Crystal record: Ge2CSi7 (Cm)

This crystal was modelled from Ge3Si7 (Imm2; itself made from Si by substitution) by replacing 33.3% of the Ge by C in an ordered pattern.

Method
We optimised the atoms and lattice with plane-wave PBE, keeping the symmetry. For comparison we relaxed it with the machine-learned potential PET-OMAD-S.

Computing times, on virtual CPUs of a shared Intel Xeon (Granite Rapids) server
Method | k-points | One run
PBE | 8×8×8 | 2.2 min on 2 CPUs
r2SCAN | 8×8×8 | 2.7 min on 2 CPUs
HSE06 | 4×4×4 | 5.4 min on 2 CPUs
PET-OMAD-S | n/a | under 1 s on 1 CPU
One run is the wall time to compute the 10-atom cell from scratch, at fixed geometry with those k-points, plus any analysis of its bands, orbitals and charges, which differs between methods.

The formation energy's elemental references include diamond-cubic C. A review of the runs doubts the band gap from HSE06, as the step to a band edge, which was taken from another method's bands, may not hold here.

Structure
The crystal is monoclinic (Cm). Its primitive cell in fractional coordinates:
a, b, c = 3.734, 5.281, 9.955 Å; α, β, γ = 74.59°, 100.81°, 90°
Si 0.3822 0.8853 0.7643
Si 0.8906 0.6074 0.7813
Si 0.8013 0.3818 0.6025
Si 0.2176 0.0616 0.4352
Si 0.5986 0.6677 0.1971
Si 0.1089 0.3973 0.2178
Si 0.4915 0.0009 0.983
C 0.3008 0.1899 0.6017
Ge 0.708 0.7914 0.416
Ge 0.0006 0.2666 0.0011

Stability
At 0 K, PBE finds no imaginary vibration at the zone centre. In PBE it is unstable against its elements.

Properties
Property | Method and value
Formation energy (eV/atom) | PBE gives 0.132, PET-OMAD-S gives 0.105
Volume per atom (Å³) | PBE gives 18.57, PET-OMAD-S gives 18.03
Bulk modulus (GPa) | PET-OMAD-S gives 96

It has no band gap in PBE.